Magnetic moments of ZnSbCoO4 (P4322)

The starting structure is that of LiCoSbO4 (P4322), with Li replaced by Zn.

Method
VASP relaxed the atoms and the lattice in PBE+U, with PBE PAW potentials (O, Co, Zn, Sb), a 520 eV cutoff, Gaussian smearing of 0.05 eV, U = 3.32 eV on Co d and 4×4×3 k-points along the computed cell's own vectors. r2SCAN was run once at that geometry, with no U, from the same starting spins. The spins are collinear and spin–orbit coupling is left out, so no moment has an orbital part. An atom's moment is the part within a sphere round it, so the atoms' moments needn't add up to the cell's. In a test, such moments on V to Ni lay typically 0.2 to 0.4 μB from measured ordered moments. In a test, a search of spin orders like the one below ended with antiparallel spins for three in four known antiferromagnets, and with parallel ones for seven in eight ferromagnets.

Computing times, on virtual CPUs of a shared Intel Xeon server
Method | k-points | Work | Runs | Total CPU time
PBE+U (VASP) | 4×4×3 | 1 cell of 28 atoms, relaxed | 12 | 8.4 h
r2SCAN (VASP) | 4×4×3 | 1 cell of 28 atoms, fixed geometry | 1 | 66 min
A total includes any relaxation, mostly from another method's geometry, and further runs for band edges, spin states, other properties or references, whose cells and meshes can differ.

A machine-learned potential finds that the relaxed structure, once disturbed, distorts and gains about 35 meV per atom or more. In a metal, r2SCAN tends to overstate moments. The PBE+U formation energy is against the pure elements, each relaxed by the same method but with no U on Co. It includes the fitted corrections of Wang et al. (2021) that the Materials Project uses: −0.687 eV for each O and −1.638 eV for each Co. In a test on known compounds, such values lay typically 0.05 eV per atom from measured enthalpies, and over 0.18 in one case of ten. It doesn't show whether the crystal is stable against other compounds.

Structure
The crystal is tetragonal (P4322). Its 28-atom cell in fractional coordinates:
a, b, c = 6.301, 6.301, 8.869 Å; α, β, γ = 90°, 90°, 90°
O 0.7526 0.505 0.5086
O 0.2474 0.505 0.4914
O 0.505 0.7526 0.7414
O 0.495 0.7526 0.2586
O 0.505 0.2474 0.7586
O 0.495 0.2474 0.2414
O 0.7526 0.495 0.9914
O 0.2474 0.495 0.0086
O 0.9771 0.7549 0.7407
O 0.0229 0.7549 0.2593
O 0.7549 0.9771 0.5093
O 0.2451 0.9771 0.4907
O 0.7549 0.0229 0.9907
O 0.2451 0.0229 0.0093
O 0.0229 0.2451 0.2407
O 0.9771 0.2451 0.7593
Co 0.7559 0.2441 0.375
Co 0.2441 0.2441 0.625
Co 0.7559 0.7559 0.125
Co 0.2441 0.7559 0.875
Zn 0.7208 0.5 0.75
Zn 0.2792 0.5 0.25
Zn 0.5 0.7208 0.5
Zn 0.5 0.2792 0
Sb 0 0.7257 0.5
Sb 0.7257 0 0.75
Sb 0.2743 0 0.25
Sb 0 0.2743 0

Spin moments in μB, in the same order of atoms:
PBE+U: 0.02 0.02 0.02 0.02 0.02 0.02 0.02 0.02 0.01 0.01 0.01 0.01 0.01 0.01 0.01 0.01 2.66 2.66 2.66 2.66 0.01 0.01 0.01 0.01 −0.04 −0.04 −0.04 −0.04
r2SCAN: 0.03 0.03 0.03 0.03 0.03 0.03 0.03 0.03 0.02 0.02 0.02 0.02 0.02 0.02 0.02 0.02 2.59 2.59 2.59 2.59 0.01 0.01 0.01 0.01 −0.04 −0.04 −0.04 −0.04

Results
Property | Method and value
Net spin moment of the 28-atom cell | PBE+U gives 11.10 μB, r2SCAN gives 10.92 μB
Formation energy | PBE+U gives −1.560 eV/atom
Volume | PBE+U gives 12.58 Å³ per atom

In PBE+U the state given has parallel spins, and no gap or one of under 0.1 eV. Its spins started with sizes of 0.6 μB on Co. The crystal was first relaxed from a start with parallel spins, and two other patterns of signs were then tried at that geometry. The first state is the one given. The nearest other had antiparallel spins that don't cancel, with a net moment of 5.54 μB for this cell, and lay 4 meV per atom of Co above it. So small a difference leaves the true order open. The relaxation kept the symmetry of the atoms and their starting spins. Any distortions of under 0.02 Å were then averaged out.